Trigonal Mn2Pt3Ni2 from first principles

Mn2Pt3Ni2 was modelled from Co2Pt3Ni2 (R3m; itself made from Co by substitution) by replacing Co by Mn.

Method
PBEsol: plane-wave DFT (VASP), gave the structure
MACE-MPA-0: machine-learned potential, relaxed for itself

Computing times, on virtual CPUs of a shared Intel Xeon server
Method | k-points | One run
PBEsol (VASP) | 15×15×15 | not given
MACE-MPA-0 | n/a | under 1 s on 1 CPU
PBEsol+DMFT (w2dynamics) | 14×14×14 | 22 min on 16 CPUs
One run is the wall time to compute the 7-atom cell from scratch, at fixed geometry with those k-points, plus any analysis of its bands, orbitals and charges, which differs between methods. DMFT's k-points and times are for primitive cells, which can have fewer atoms, and one run covers its bands and all the iterations of its loop.

The formation energy's elemental references include antiferromagnetic fcc Mn. The density of states is a broadened average over interpolated bands, and can be 20% or more from the value at the Fermi level itself. The spins were started parallel, and another order may lie lower.

Structure
data_Mn2Pt3Ni2
_symmetry_space_group_name_H-M 'R3m'
_symmetry_Int_Tables_number 160
_cell_length_a 2.716
_cell_length_b 2.716
_cell_length_c 43.934
_cell_angle_alpha 90
_cell_angle_beta 90
_cell_angle_gamma 120
loop_
_atom_site_label
_atom_site_fract_x
_atom_site_fract_y
_atom_site_fract_z
Mn1 0 0 0.9951
Mn2 0 0 0.5749
Ni1 0 0 0.2851
Ni2 0 0 0.1446
Pt1 0 0 0.8593
Pt2 0 0 0.4312
Pt3 0 0 0.7098

Properties
Property | PBEsol | MACE-MPA-0
Formation energy (eV/atom) | 0.015 | −0.076
Spin moment per atom (μB) | 1.25 | n/a
Volume per atom (Å³) | 13.37 | 14.05
Bulk modulus (GPa) | n/a | 178
Density of states at E_F (states/eV per atom) | 1.40 | n/a

It has no band gap in PBEsol, and the states at the Fermi level are mainly Ni d, Pt d and Mn d. Dynamical mean-field theory (PBEsol+DMFT in w2dynamics; U = 6 eV and J = 0.76 eV on Mn d; U = 8.5 eV and J = 0.93 eV on Ni d) describes the paramagnet at 600 K. Such results depend on U and J. The paramagnet is a bad metal, in which d electrons of Mn scatter too strongly to form quasiparticles, so it has no mass enhancement. It has unscreened d moments of up to 3.6 μB.

Stability
At 0 K, MACE-MPA-0 finds no imaginary vibration in a supercell of 28 atoms.